Ir2PdNi (R-3m)

The starting structure is a calculated one from the Alexandria database (agm001981192).

VASP relaxed the cell in r2SCAN, with PBE PAW potentials (Ni, Pd, Ir), a 450 eV cutoff, Gaussian smearing of 0.1 eV. That geometry also served for SOGGA (VASP). A copy was also relaxed with PBEsol (VASP) and the machine-learned potential MACE-MPA-0.

Computing times, on virtual CPUs of a shared Intel Xeon server
Method | k-points | One run
r2SCAN (VASP) | 16×16×16 | 2.6 min on 6 CPUs
PBEsol (VASP) | 16×16×16 | 1.9 min on 2 CPUs
SOGGA (VASP) | 16×16×16 | 3.8 min on 1 CPU
MACE-MPA-0 | n/a | under 1 s on 1 CPU
One run is the wall time to compute the 4-atom cell from scratch, at fixed geometry with those k-points, plus any analysis of its bands, orbitals and charges, which differs between methods.

The properties listed below are for a state with no moment on Ni. The Fermi velocity is from interpolated bands, which at times puts it 10 to 20% too low. SOGGA is a GGA for solids, which keeps the gradient expansion to second order. The density of states is a broadened average over interpolated bands, and can be 20% or more from the value at the Fermi level itself.

{"space_group": "R-3m (No. 166, hexagonal axes)", "abc_angstrom": [2.703, 2.703, 25.767], "angles": [90, 90, 120], "sites": [["Ni", "3a", 0, 0, 0], ["Pd", "3b", 0, 0, 0.5], ["Ir", "6c", 0, 0, 0.2557]]}

At 0 K, MACE-MPA-0 finds no imaginary vibration in a supercell of 64 atoms. In r2SCAN it is unstable against its elements.

Property | Method and value
Formation energy (eV/atom) | r2SCAN gives 0.064, PBEsol gives 0.063, MACE-MPA-0 gives 0.064
Volume per atom (Å³) | r2SCAN gives 13.59, PBEsol gives 13.34, MACE-MPA-0 gives 13.81
Bulk modulus (GPa) | MACE-MPA-0 gives 286
Density of states at E_F (states/eV per atom) | r2SCAN gives 1.16, PBEsol gives 1.33, SOGGA gives 1.37
Mean Fermi velocity (10⁵ m/s) | r2SCAN gives 4.1, PBEsol gives 3.7, SOGGA gives 3.5

It has no band gap in r2SCAN, and the states at the Fermi level are mainly Ir d and Ni d.